Cubic AgGaC from first principles

AgGaC was derived from CuGaC (F-43m; itself made from Be2C by substitution) by replacing Cu by Ag.

How was it computed?
Structure relaxed by PBEsol in the program GPAW. Relaxed separately: the machine-learned potential PET-OMAD-S, r2SCAN (VASP) and BLYP (VASP).

Computing times, on virtual CPUs of a shared Intel Xeon server
Method | k-points | One run
PBEsol (GPAW) | 13×13×13 | 45 s on 2 CPUs
BLYP (VASP) | 13×13×13 | not given
r2SCAN (VASP) | 13×13×13 | not given
PET-OMAD-S | n/a | under 1 s on 1 CPU
One run is the wall time to compute the 3-atom cell from scratch, at fixed geometry with those k-points, plus any analysis of its bands, orbitals and charges, which differs between methods.

A machine-learned potential finds that this structure, once disturbed, distorts and gains at least 587 meV per atom. The formation energy's elemental references include diamond-cubic C. The Fermi velocity is from interpolated bands, which at times puts it 10 to 20% too low. The density of states is a broadened average over interpolated bands, and can be 20% or more from the value at the Fermi level itself.

Where are the atoms?
{"space_group": "F-43m (No. 216)", "abc_angstrom": [5.46, 5.46, 5.46], "angles": [90, 90, 90], "sites": [["C", "4a", 0, 0, 0], ["Ag", "4d", 0.25, 0.25, 0.75], ["Ga", "4c", 0.25, 0.25, 0.25]]}

What does the calculation predict?
Property | PBEsol | PET-OMAD-S | r2SCAN | BLYP
Formation energy (eV/atom) | 1.094 | 1.085 | n/a | 1.116
Volume per atom (Å³) | 13.56 | 13.53 | 13.85 | 15.37
Density of states at E_F (states/eV per atom) | 0.19 | n/a | 0.17 | 0.24
Highest phonon at Γ (cm⁻¹) | 163 | 164 | n/a | n/a
Mean Fermi velocity (10⁵ m/s) | 6.3 | n/a | 6.6 | 5.5

It has no band gap in PBEsol, and the states at the Fermi level are mainly C p and Ag d.

What is known of its stability?
At 0 K, PBEsol finds it unstable, with imaginary vibration at the zone centre (down to 96i cm⁻¹). In PBEsol it is unstable against its elements.